Relaxed structures: LaCu2InO4

In LaCu2InO4, one In atom in 4 was replaced by Sn or Hg. All runs used one cell of 32 atoms, in which the atoms and the lattice relaxed.

LaCu2InO4 (P-1), relaxed in r2SCAN:
{"group": "P-1", "cell": {"a": 3.594, "b": 6.067, "c": 6.208, "alpha": 80.27, "beta": 89.99, "gamma": 72.77}, "sites": [["Cu", "2i", 0.2508, 0.4996, 0.2892], ["In", "1b", 0, 0, 0.5], ["La", "1d", 0.5, 0, 0], ["O", "2i", 0.0914, 0.8173, 0.2254], ["O", "2i", 0.4086, 0.1835, 0.329]]}

LaCu2InO4 (started in P-1), relaxed in PBE (doubtful: it relaxed to a cell whose proportions differ from the given one's by over 8%):
{"group": "C2/m", "cell": {"a": 11.69, "b": 3.643, "c": 6.256, "beta": 100.34}, "sites": [["Cu", "4i", 0.2498, 0, 0.2856], ["In", "2c", 0, 0, 0.5], ["La", "2b", 0, 0.5, 0], ["O", "4i", 0.0907, 0, 0.2214], ["O", "4i", 0.0919, 0.5, 0.674]]}

Sn substituting for In in LaCu2InO4 (P-1), 1 in 4, relaxed in r2SCAN:
{"group": "P-1", "cell": {"a": 7.856, "b": 7.92, "c": 9.361, "alpha": 91.13, "beta": 114.42, "gamma": 106.52}, "sites": [["Cu", "2i", 0.0953, 0.9062, 0.1832], ["Cu", "2i", 0.1065, 0.4081, 0.6914], ["Cu", "2i", 0.3451, 0.3115, 0.0192], ["Cu", "2i", 0.3546, 0.8176, 0.5239], ["In", "1b", 0, 0, 0.5], ["In", "2i", 0.4998, 0.7489, 0.2501], ["La", "2i", 0.2651, 0.3431, 0.3551], ["La", "2i", 0.2653, 0.8451, 0.85], ["O", "2i", 0.0223, 0.0589, 0.2777], ["O", "2i", 0.0253, 0.5531, 0.7876], ["O", "2i", 0.1861, 0.7691, 0.0905], ["O", "2i", 0.2016, 0.2821, 0.5952], ["O", "2i", 0.281, 0.4655, 0.1179], ["O", "2i", 0.2984, 0.9731, 0.6263], ["O", "2i", 0.431, 0.6607, 0.4407], ["O", "2i", 0.4371, 0.163, 0.943], ["Sn", "1c", 0, 0.5, 0]]}

Sn substituting for In in LaCu2InO4 (P-1), 1 in 4, relaxed in PBE (doubtful: it relaxed to a cell whose proportions differ from the given one's by over 8%):
{"group": "P-1", "cell": {"a": 7.98, "b": 8.009, "c": 9.492, "alpha": 114.0, "beta": 91.27, "gamma": 106.04}, "sites": [["Cu", "2i", 0.0826, 0.8821, 0.8033], ["Cu", "2i", 0.1812, 0.6389, 0.464], ["Cu", "2i", 0.322, 0.3673, 0.0393], ["Cu", "2i", 0.4156, 0.1104, 0.6919], ["In", "1d", 0.5, 0, 0], ["In", "2i", 0.2503, 0.5007, 0.7506], ["La", "2i", 0.1392, 0.7438, 0.1323], ["La", "2i", 0.3627, 0.2567, 0.3637], ["O", "2i", 0.0351, 0.716, 0.37], ["O", "2i", 0.0631, 0.0369, 0.2899], ["O", "2i", 0.1698, 0.4445, 0.9512], ["O", "2i", 0.2183, 0.7969, 0.8992], ["O", "2i", 0.273, 0.1919, 0.5972], ["O", "2i", 0.3285, 0.5521, 0.5473], ["O", "2i", 0.4328, 0.9639, 0.2152], ["O", "2i", 0.469, 0.296, 0.1369], ["Sn", "1b", 0, 0, 0.5]]}

Hg substituting for In in LaCu2InO4 (P-1), 1 in 4, spin-polarized, relaxed in r2SCAN:
{"group": "P-1", "cell": {"a": 7.869, "b": 8.032, "c": 9.301, "alpha": 66.57, "beta": 88.88, "gamma": 73.91}, "sites": [["Cu", "2i", 0.0443, 0.1753, 0.7603], ["Cu", "2i", 0.16, 0.3872, 0.4447], ["Cu", "2i", 0.3564, 0.574, 0.0698], ["Cu", "2i", 0.4149, 0.872, 0.72], ["Hg", "1d", 0.5, 0, 0], ["In", "1b", 0, 0, 0.5], ["In", "2i", 0.2361, 0.5257, 0.7363], ["La", "2i", 0.1104, 0.2418, 0.1065], ["La", "2i", 0.4037, 0.753, 0.3835], ["O", "2i", 0.0386, 0.2837, 0.3563], ["O", "2i", 0.0904, 0.9404, 0.2992], ["O", "2i", 0.1703, 0.2648, 0.8529], ["O", "2i", 0.1835, 0.5439, 0.9642], ["O", "2i", 0.2733, 0.8134, 0.6096], ["O", "2i", 0.3048, 0.479, 0.5226], ["O", "2i", 0.4254, 0.06, 0.1932], ["O", "2i", 0.4869, 0.6268, 0.1919]]}

Hg substituting for In in LaCu2InO4 (P-1), 1 in 4, spin-polarized, relaxed in PBE (doubtful: it relaxed to a cell whose proportions differ from the given one's by over 8%):
{"group": "P-1", "cell": {"a": 7.945, "b": 8.118, "c": 9.421, "alpha": 66.83, "beta": 89.78, "gamma": 74.45}, "sites": [["Cu", "2i", 0.0466, 0.1659, 0.7723], ["Cu", "2i", 0.1659, 0.3806, 0.4479], ["Cu", "2i", 0.3419, 0.5886, 0.0688], ["Cu", "2i", 0.4145, 0.8773, 0.7139], ["Hg", "1d", 0.5, 0, 0], ["In", "1b", 0, 0, 0.5], ["In", "2i", 0.2382, 0.5231, 0.7383], ["La", "2i", 0.1184, 0.2474, 0.1122], ["La", "2i", 0.3927, 0.7496, 0.3787], ["O", "2i", 0.0374, 0.2839, 0.3582], ["O", "2i", 0.0856, 0.948, 0.2938], ["O", "2i", 0.1684, 0.2639, 0.8611], ["O", "2i", 0.1765, 0.5504, 0.9614], ["O", "2i", 0.2764, 0.811, 0.6054], ["O", "2i", 0.3121, 0.4703, 0.5275], ["O", "2i", 0.4283, 0.0519, 0.1977], ["O", "2i", 0.4848, 0.634, 0.1869]]}
